Relaxed structures: Sc2In2GaN5

Films of Sc2In2GaN5 with (100) faces were cut to different thicknesses. Each has the bulk's composition, and bare surfaces. Indices refer to the conventional cell of the ordered crystal (C2/m). The in-plane lattice was held at the bulk's, and all atoms relaxed.

Sc2In2GaN5 (C2/m), relaxed in r2SCAN+SOC:
{"group": "C2/m", "cell": {"a": 10.628, "b": 3.2, "c": 7.789, "beta": 119.58}, "sites": [["Ga", "2b", 0, 0.5, 0], ["In", "4i", 0.2032, 0.5, 0.7989], ["N", "2d", 0, 0.5, 0.5], ["N", "4i", 0.0934, 0, 0.9086], ["N", "4i", 0.1934, 0.5, 0.3011], ["Sc", "4i", 0.0977, 0, 0.3933]]}

The (100) surface of Sc2In2GaN5 (C2/m), 4.6 Å film, relaxed in r2SCAN:
10
Lattice="7.7896 0 0 0 3.1998 0 0 0 16.7464" pbc="T T F"
In 0.152 0 6.519
N 3.923 0 7.035
N 1.244 1.6 7.344
Sc 5.097 1.6 7.51
Ga 2.623 0 8.373
N 6.517 0 8.373
Sc 0.148 1.6 9.236
N 4.001 1.6 9.402
N 1.322 0 9.711
In 5.093 0 10.227

The (100) surface of Sc2In2GaN5 (C2/m), 4.6 Å film, relaxed in PBEsol:
10
Lattice="7.7614 0 0 0 3.1897 0 0 0 16.7464" pbc="T T F"
In 0.147 0 6.522
N 3.926 0 7.033
N 1.248 1.595 7.362
Sc 5.094 1.595 7.516
Ga 2.613 0 8.373
N 6.494 0 8.373
Sc 0.132 1.595 9.231
N 3.978 1.595 9.385
N 1.3 0 9.714
In 5.079 0 10.224

The (100) surface of Sc2In2GaN5 (C2/m), 4.6 Å film, relaxed in r2SCAN+SOC:
10
Lattice="7.7891 0 0 0 3.1996 0 0 0 16.7464" pbc="T T F"
In 0.152 0 6.52
N 3.922 0 7.035
N 1.243 1.6 7.346
Sc 5.099 1.6 7.51
Ga 2.622 0 8.373
N 6.517 0 8.373
Sc 0.146 1.6 9.237
N 4.002 1.6 9.4
N 1.322 0 9.711
In 5.093 0 10.226

The (100) surface of Sc2In2GaN5 (C2/m), 9.2 Å film, relaxed in r2SCAN:
20
Lattice="7.7896 0 0 0 3.1998 0 0 0 21.3537" pbc="T T F"
In 0.467 0 6.576
N 4.293 0 6.663
Sc 5.323 1.6 7.399
N 1.634 1.6 7.6
Ga 2.975 0 8.01
N 6.767 0 8.223
N 3.985 1.6 9.22
Sc 0.167 1.6 9.293
N 1.257 0 10.304
In 5.246 0 10.3
N 6.61 1.6 11.05
In 2.621 1.6 11.053
N 3.883 0 12.134
Sc 7.7 0 12.06
N 1.1 1.6 13.131
Ga 4.892 1.6 13.344
N 6.234 0 13.754
Sc 2.545 0 13.954
N 3.575 1.6 14.691
In 7.4 1.6 14.777

The (100) surface of Sc2In2GaN5 (C2/m), 9.2 Å film, relaxed in PBEsol:
20
Lattice="7.7614 0 0 0 3.1897 0 0 0 21.3537" pbc="T T F"
In 0.433 0 6.581
N 4.281 0 6.68
Sc 5.3 1.595 7.436
N 1.609 1.595 7.609
Ga 2.945 0 8.017
N 6.722 0 8.253
N 3.963 1.595 9.225
Sc 0.161 1.595 9.298
N 1.244 0 10.287
In 5.232 0 10.305
In 2.607 1.595 11.049
N 6.595 1.595 11.067
N 3.876 0 12.129
Sc 7.678 0 12.056
N 1.117 1.595 13.101
Ga 4.894 1.595 13.337
N 6.23 0 13.745
Sc 2.539 0 13.918
N 3.558 1.595 14.674
In 7.406 1.595 14.773

The (100) surface of Sc2In2GaN5 (C2/m), 9.2 Å film, relaxed in r2SCAN+SOC:
20
Lattice="7.7891 0 0 0 3.1996 0 0 0 21.3537" pbc="T T F"
In 0.466 0 6.578
N 4.291 0 6.665
Sc 5.321 1.6 7.398
N 1.632 1.6 7.6
Ga 2.973 0 8.012
N 6.766 0 8.223
N 3.984 1.6 9.22
Sc 0.166 1.6 9.293
N 1.258 0 10.303
In 5.246 0 10.3
In 2.621 1.6 11.053
N 6.609 1.6 11.051
N 3.883 0 12.134
Sc 7.701 0 12.061
N 1.101 1.6 13.13
Ga 4.894 1.6 13.342
N 6.235 0 13.754
Sc 2.546 0 13.956
N 3.576 1.6 14.688
In 7.401 1.6 14.776

The (100) surface of Sc2In2GaN5 (C2/m), 13.8 Å film, relaxed in r2SCAN+SOC:
30
Lattice="7.7891 0 0 0 3.1996 0 0 0 25.9609" pbc="T T F"
In 0.413 0 6.596
N 4.257 0 6.683
Sc 5.292 1.6 7.389
N 1.579 1.6 7.602
Ga 2.927 0 8.027
N 6.722 0 8.283
N 3.963 1.6 9.207
Sc 0.161 1.6 9.325
In 5.293 0 10.218
N 1.268 0 10.257
In 2.645 1.6 11.045
N 6.576 1.6 11.184
Sc 0.02 0 12.113
N 4.056 0 12.101
N 1.35 1.6 12.98
Ga 5.245 1.6 12.98
Sc 2.68 0 13.848
N 6.433 0 13.86
N 3.914 1.6 14.776
In 0.055 1.6 14.916
N 1.432 0 15.704
In 5.196 0 15.743
Sc 2.54 1.6 16.636
N 6.527 1.6 16.754
N 3.767 0 17.678
Ga 7.563 0 17.934
N 1.121 1.6 18.359
Sc 5.197 1.6 18.572
N 6.232 0 19.278
In 2.287 0 19.365

The (100) surface of Sc2In2GaN5 (C2/m), 18.4 Å film, relaxed in r2SCAN:
40
Lattice="7.7896 0 0 0 3.1998 0 0 0 30.5681" pbc="T T F"
In 0.427 0 6.581
N 4.275 0 6.665
Sc 5.314 1.6 7.376
N 1.594 1.6 7.593
Ga 2.944 0 8.004
N 6.736 0 8.269
N 3.975 1.6 9.193
Sc 0.176 1.6 9.314
In 5.297 0 10.207
N 1.272 0 10.26
In 2.656 1.6 11.038
N 6.579 1.6 11.169
Sc 0.023 0 12.096
N 4.043 0 12.093
N 1.351 1.6 12.989
Ga 5.239 1.6 12.969
N 6.432 0 13.839
Sc 2.695 0 13.865
N 3.914 1.6 14.745
In 0.095 1.6 14.857
In 5.228 0 15.711
N 1.409 0 15.823
Sc 2.628 1.6 16.703
N 6.68 1.6 16.73
Ga 0.084 0 17.599
N 3.972 0 17.579
N 1.28 1.6 18.475
Sc 5.3 1.6 18.472
N 6.534 0 19.399
In 2.666 0 19.53
N 4.051 1.6 20.308
In 0.026 1.6 20.361
Sc 5.147 0 21.254
N 1.348 0 21.375
N 6.377 1.6 22.299
Ga 2.379 1.6 22.564
N 3.729 0 22.975
Sc 0.009 0 23.192
N 1.048 1.6 23.903
In 4.896 1.6 23.987

The (100) surface of Sc2In2GaN5 (C2/m), 18.4 Å film, relaxed in PBEsol:
40
Lattice="7.7614 0 0 0 3.1897 0 0 0 30.5681" pbc="T T F"
In 0.412 0 6.595
N 4.279 0 6.695
Sc 5.309 1.595 7.425
N 1.585 1.595 7.618
Ga 2.928 0 8.02
N 6.707 0 8.305
N 3.961 1.595 9.211
Sc 0.176 1.595 9.333
In 5.287 0 10.228
N 1.259 0 10.27
In 2.646 1.595 11.047
N 6.571 1.595 11.191
Sc 0.026 0 12.108
N 4.031 0 12.106
N 1.348 1.595 12.992
Ga 5.222 1.595 12.975
N 6.406 0 13.843
Sc 2.68 0 13.873
N 3.883 1.595 14.75
In 0.1 1.595 14.859
In 5.204 0 15.709
N 1.421 0 15.818
Sc 2.624 1.595 16.696
N 6.659 1.595 16.725
Ga 0.081 0 17.593
N 3.955 0 17.576
N 1.272 1.595 18.462
Sc 5.277 1.595 18.461
N 6.494 0 19.377
In 2.657 0 19.521
In 0.016 1.595 20.34
N 4.045 1.595 20.298
Sc 5.127 0 21.235
N 1.342 0 21.357
N 6.358 1.595 22.264
Ga 2.376 1.595 22.548
N 3.719 0 22.95
Sc 7.756 0 23.143
N 1.025 1.595 23.873
In 4.892 1.595 23.973

The (100) surface of Sc2In2GaN5 (C2/m), 18.4 Å film, relaxed in r2SCAN+SOC:
40
Lattice="7.7891 0 0 0 3.1996 0 0 0 30.5681" pbc="T T F"
In 0.421 0 6.589
N 4.27 0 6.668
Sc 5.304 1.6 7.376
N 1.589 1.6 7.593
Ga 2.939 0 8.011
N 6.732 0 8.272
N 3.969 1.6 9.193
Sc 0.169 1.6 9.316
In 5.294 0 10.208
N 1.269 0 10.259
In 2.652 1.6 11.039
N 6.576 1.6 11.17
Sc 0.022 0 12.097
N 4.041 0 12.092
N 1.349 1.6 12.989
Ga 5.237 1.6 12.97
N 6.431 0 13.838
Sc 2.694 0 13.865
N 3.913 1.6 14.745
In 0.095 1.6 14.857
In 5.228 0 15.711
N 1.41 0 15.823
Sc 2.629 1.6 16.703
N 6.68 1.6 16.73
Ga 0.086 0 17.598
N 3.973 0 17.579
N 1.281 1.6 18.476
Sc 5.301 1.6 18.471
N 6.536 0 19.398
In 2.67 0 19.529
N 4.053 1.6 20.309
In 0.028 1.6 20.36
Sc 5.154 0 21.252
N 1.354 0 21.375
N 6.38 1.6 22.296
Ga 2.384 1.6 22.558
N 3.733 0 22.975
Sc 0.019 0 23.192
N 1.053 1.6 23.9
In 4.902 1.6 23.979
